Monoclinic Mo3Se2S2 from first principles

Mo3Se2S2 was derived from Bi3Se2S2 (C2/m) by replacing Bi by Mo.

How was it computed?
The geometry is from r2SCAN (VASP, 450 eV cutoff) under symmetry constraints. Values from PBEsol (VASP) and the machine-learned potential PET-OMat-S follow a separate relaxation.

Computing times, on virtual CPUs of a shared Intel Xeon server
Method | k-points | One run
r2SCAN (VASP) | 9×7×9 | not given
PBEsol (VASP) | 9×7×9 | not given
SCAN+rVV10 (VASP) | 9×7×9 | not given
PET-OMat-S | n/a | under 1 s on 1 CPU
PBEsol+DMFT (w2dynamics) | 10×6×10 | 18 min on 8 CPUs
One run is the wall time to compute the 7-atom cell from scratch, at fixed geometry with those k-points, plus any analysis of its bands, orbitals and charges, which differs between methods. DMFT's k-points and times are for primitive cells, which can have fewer atoms, and one run covers its bands and all the iterations of its loop.

The cell's proportions changed by 25% as it relaxed. The formation energy's elemental references include the S8 molecule. The density of states is a broadened average over interpolated bands, and can be 20% or more from the value at the Fermi level itself.

Where are the atoms?
data_Mo3Se2S2
_symmetry_space_group_name_H-M 'C2/m'
_symmetry_Int_Tables_number 12
_cell_length_a 13.509
_cell_length_b 3.277
_cell_length_c 6.223
_cell_angle_alpha 90
_cell_angle_beta 116.14
_cell_angle_gamma 90
loop_
_atom_site_label
_atom_site_fract_x
_atom_site_fract_y
_atom_site_fract_z
S1 0.1112 0 0.4299
Se1 0.3628 0 0.0372
Mo1 0 0 0
Mo2 0.2594 0 0.3263

What is known of its stability?
At 0 K, PET-OMat-S finds it unstable, with imaginary vibration in a supercell of 14 atoms (down to 61i cm⁻¹).

What does the calculation predict?
Method | Formation energy (eV/atom) | Volume per atom (Å³) | Bulk modulus (GPa) | Density of states at E_F (states/eV per atom)
r2SCAN | −0.603 | 17.66 | n/a | 0.66
PBEsol | −0.605 | 16.95 | n/a | 0.66
PET-OMat-S | −0.528 | 17.68 | 105 | n/a

It has no band gap in r2SCAN, and the states at the Fermi level are mainly Mo d. Dynamical mean-field theory (PBEsol+DMFT in w2dynamics; U = 3.2 eV and J = 0.53 eV on Mo d; a static U of 3 eV on S p and 3 eV on Se p) describes the paramagnet at 600 K. Such results depend on U and J, and some true Mott insulators stay metals. The paramagnet is a Fermi liquid. It has a mass enhancement of 1.3 and no large unscreened d moment.